Monoclinic Zr2Sn3PtSe6Te6 from first principles

Zr2Sn3PtSe6Te6 was modelled from HfPt2Se3Te3 (P3m1; itself made from PtSe2 by substitution) by replacing Hf by Zr, then replacing 75% of the Pt by Sn in an ordered pattern.

Method
The geometry is from rVV10 (420 eV cutoff) under symmetry constraints. Values from r2SCAN+D3(BJ) follow a separate relaxation.

Computing times, on virtual CPUs of a shared AMD EPYC server
Method | k-points | One run
rVV10 | 8×8×8 | 2.9 min on 8 CPUs
r2SCAN+D3(BJ) | 8×8×8 | 2.2 min on 8 CPUs
One run is the wall time to compute the 18-atom cell from scratch, at fixed geometry with those k-points, plus any analysis of its bands, orbitals and charges, which differs between methods.

The density of states is a broadened average over interpolated bands, and can be 20% or more from the value at the Fermi level itself. The geometry comes from the rVV10 functional, which tends to make lattice constants too large, by up to about 3%.

Structure
data_Zr2Sn3PtSe6Te6
_symmetry_space_group_name_H-M 'Cm'
_symmetry_Int_Tables_number 8
_cell_length_a 37.627
_cell_length_b 3.998
_cell_length_c 6.922
_cell_angle_alpha 90
_cell_angle_beta 100.4
_cell_angle_gamma 90
loop_
_atom_site_label
_atom_site_fract_x
_atom_site_fract_y
_atom_site_fract_z
Se1 0.6168 0 0.924
Se2 0.1206 0 0.4762
Se3 0.049 0 0.7112
Se4 0.55 0 0.2161
Se5 0.9632 0 0.2951
Se6 0.4632 0 0.7975
Te1 0.7848 0 0.1203
Te2 0.2863 0 0.6231
Te3 0.1998 0 0.8471
Te4 0.7032 0 0.3879
Te5 0.3837 0 0.0528
Te6 0.8835 0 0.5504
Zr1 0.3345 0 0.337
Zr2 0.835 0 0.8369
Sn1 0.0066 0 0.0053
Sn2 0.506 0 0.505
Sn3 0.1551 0 0.1559
Pt1 0.6587 0 0.6583

Properties
Method | Formation energy (eV/atom) | Volume per atom (Å³) | Density of states within 0.4 eV of E_F (states/eV per atom)
rVV10 | −0.466 | 28.45 | 0.29
r2SCAN+D3(BJ) | −0.609 | 27.73 | 0.17

It has no band gap in rVV10, and the states at the Fermi level are mainly Te p, Se p and Zr d.

Stability
Its rVV10 energy of mixing from ZrPt2Se3Te3 and ZrSn2Se3Te3 in the P3m1 structure is −17 meV/atom.